Crystal record: Ta6GeSb (Pm-3)

Ta6GeSb was built from Nb3Ge (Pm-3n) by making a 1 + 1 superlattice of Ge and Sb (001) planes, then replacing Nb by Ta.

Structure relaxed by r2SCAN in our DFT code. Also run on that structure: the hybrid HSE06 (our DFT code). Relaxed separately: PBEsol (our DFT code) and the machine-learned potential MACE-MPA-0.

Computing times, on virtual CPUs of a shared AMD EPYC server
Method | k-points | One run
r2SCAN (our DFT code) | 7×7×7 | 20 s on 1 CPU
r2SCAN (VASP) | 7×7×7 | not given
PBEsol (our DFT code) | 7×7×7 | 16 s on 1 CPU
r2SCAN (GPAW) | 7×7×7 | not given
OFR2 (VASP) | 7×7×7 | not given
HSE06 (our DFT code) | 6×6×6 | 42 s on 4 CPUs
MACE-MPA-0 | n/a | under 1 s on 1 CPU
One run is the wall time to compute the 8-atom cell from scratch, at fixed geometry with those k-points, plus any analysis of its bands, orbitals and charges, which differs between methods.

HSE06 tends to make a metal's bands too wide and its moments too large, so a GGA is often nearer to measurement. The density of states is a broadened average over interpolated bands, and can be 20% or more from the value at the Fermi level itself.

The crystal is cubic (Pm-3). Its primitive cell in extended XYZ format, in Å:
8
Lattice="5.2122 0 0 0 5.2122 0 0 0 5.2122" pbc="T T T"
Sb 0 0 0
Ge 2.606 2.606 2.606
Ta 3.902 0 2.606
Ta 1.311 0 2.606
Ta 2.606 1.311 0
Ta 2.606 3.902 0
Ta 0 2.606 3.902
Ta 0 2.606 1.311

At 0 K, PBEsol finds no imaginary vibration at the zone centre.

Property | Method and value
Formation energy (eV/atom) | r2SCAN gives −0.161, PBEsol gives −0.160, MACE-MPA-0 gives −0.135
Volume per atom (Å³) | r2SCAN gives 17.70, PBEsol gives 17.39, MACE-MPA-0 gives 17.76
Bulk modulus (GPa) | PBEsol gives 203, MACE-MPA-0 gives 224
Density of states at E_F (states/eV per atom) | r2SCAN gives 0.84, HSE06 gives 0.56, PBEsol gives 0.90
Shear modulus (GPa) | PBEsol gives 75, MACE-MPA-0 gives 78
Debye temperature from elasticity (K) | PBEsol gives 285, MACE-MPA-0 gives 293

It has no band gap in r2SCAN, and the states at the Fermi level are mainly Ta d. It has none in HSE06 either.